Relaxed structures: Mg3ZrTi2Pd6

In Mg3ZrTi2Pd6, every Ti atom was replaced by Sc or Hf. Each began in the structure of Mg3ZrTi2Pd6, and the atoms and the lattice relaxed within its symmetry.

Mg3ZrTi2Pd6 (Immm), relaxed in vdW-DF2 (VASP):
{"group": "Immm", "cell": {"a": 4.63, "b": 6.573, "c": 13.896}, "sites": [["Mg", "2b", 0, 0.5, 0.5], ["Mg", "4j", 0, 0.5, 0.1658], ["Pd", "4g", 0, 0.2374, 0], ["Pd", "8l", 0, 0.2554, 0.3295], ["Ti", "4i", 0, 0, 0.1679], ["Zr", "2c", 0, 0, 0.5]]}

Mg3ZrTi2Pd6 (Immm), relaxed in HISS (our DFT code):
{"group": "Immm", "cell": {"a": 4.492, "b": 6.398, "c": 13.477}, "sites": [["Mg", "2b", 0, 0.5, 0.5], ["Mg", "4j", 0, 0.5, 0.1665], ["Pd", "4g", 0, 0.2374, 0], ["Pd", "8l", 0, 0.2555, 0.3296], ["Ti", "4i", 0, 0, 0.1676], ["Zr", "2c", 0, 0, 0.5]]}

Mg3ZrSc2Pd6 (Immm), relaxed in PBEsol (our DFT code):
{"group": "Immm", "cell": {"a": 4.55, "b": 6.457, "c": 13.632}, "sites": [["Mg", "2b", 0, 0.5, 0.5], ["Mg", "4j", 0, 0.5, 0.1677], ["Pd", "4g", 0, 0.2522, 0], ["Pd", "8l", 0, 0.249, 0.3339], ["Sc", "4i", 0, 0, 0.1667], ["Zr", "2c", 0, 0, 0.5]]}

Mg3ZrSc2Pd6 (Immm), relaxed in HSE06 (our DFT code):
{"group": "Immm", "cell": {"a": 4.597, "b": 6.505, "c": 13.742}, "sites": [["Mg", "2b", 0, 0.5, 0.5], ["Mg", "4j", 0, 0.5, 0.1675], ["Pd", "4g", 0, 0.2538, 0], ["Pd", "8l", 0, 0.2484, 0.334], ["Sc", "4i", 0, 0, 0.1662], ["Zr", "2c", 0, 0, 0.5]]}

Mg3ZrSc2Pd6 (Immm), relaxed in HISS (our DFT code):
{"group": "Immm", "cell": {"a": 4.6, "b": 6.505, "c": 13.743}, "sites": [["Mg", "2b", 0, 0.5, 0.5], ["Mg", "4j", 0, 0.5, 0.1674], ["Pd", "4g", 0, 0.2539, 0], ["Pd", "8l", 0, 0.2483, 0.3339], ["Sc", "4i", 0, 0, 0.1661], ["Zr", "2c", 0, 0, 0.5]]}

Mg3Hf2ZrPd6 (Immm), relaxed in PBEsol (our DFT code):
{"group": "Immm", "cell": {"a": 4.553, "b": 6.464, "c": 13.688}, "sites": [["Hf", "4i", 0, 0, 0.1669], ["Mg", "2b", 0, 0.5, 0.5], ["Mg", "4j", 0, 0.5, 0.1659], ["Pd", "4g", 0, 0.2462, 0], ["Pd", "8l", 0, 0.2518, 0.332], ["Zr", "2c", 0, 0, 0.5]]}

Mg3Hf2ZrPd6 (Immm), relaxed in vdW-DF2 (VASP):
{"group": "Immm", "cell": {"a": 4.711, "b": 6.668, "c": 14.166}, "sites": [["Hf", "4i", 0, 0, 0.1669], ["Mg", "2b", 0, 0.5, 0.5], ["Mg", "4j", 0, 0.5, 0.1657], ["Pd", "4g", 0, 0.2449, 0], ["Pd", "8l", 0, 0.2519, 0.3315], ["Zr", "2c", 0, 0, 0.5]]}

Mg3Hf2ZrPd6 (Immm), relaxed in HSE06 (our DFT code):
{"group": "Immm", "cell": {"a": 4.584, "b": 6.509, "c": 13.796}, "sites": [["Hf", "4i", 0, 0, 0.1668], ["Mg", "2b", 0, 0.5, 0.5], ["Mg", "4j", 0, 0.5, 0.1661], ["Pd", "4g", 0, 0.2468, 0], ["Pd", "8l", 0, 0.2512, 0.3322], ["Zr", "2c", 0, 0, 0.5]]}

Mg3Hf2ZrPd6 (Immm), relaxed in HISS (our DFT code):
{"group": "Immm", "cell": {"a": 4.583, "b": 6.505, "c": 13.786}, "sites": [["Hf", "4i", 0, 0, 0.1668], ["Mg", "2b", 0, 0.5, 0.5], ["Mg", "4j", 0, 0.5, 0.1661], ["Pd", "4g", 0, 0.2467, 0], ["Pd", "8l", 0, 0.2513, 0.3322], ["Zr", "2c", 0, 0, 0.5]]}
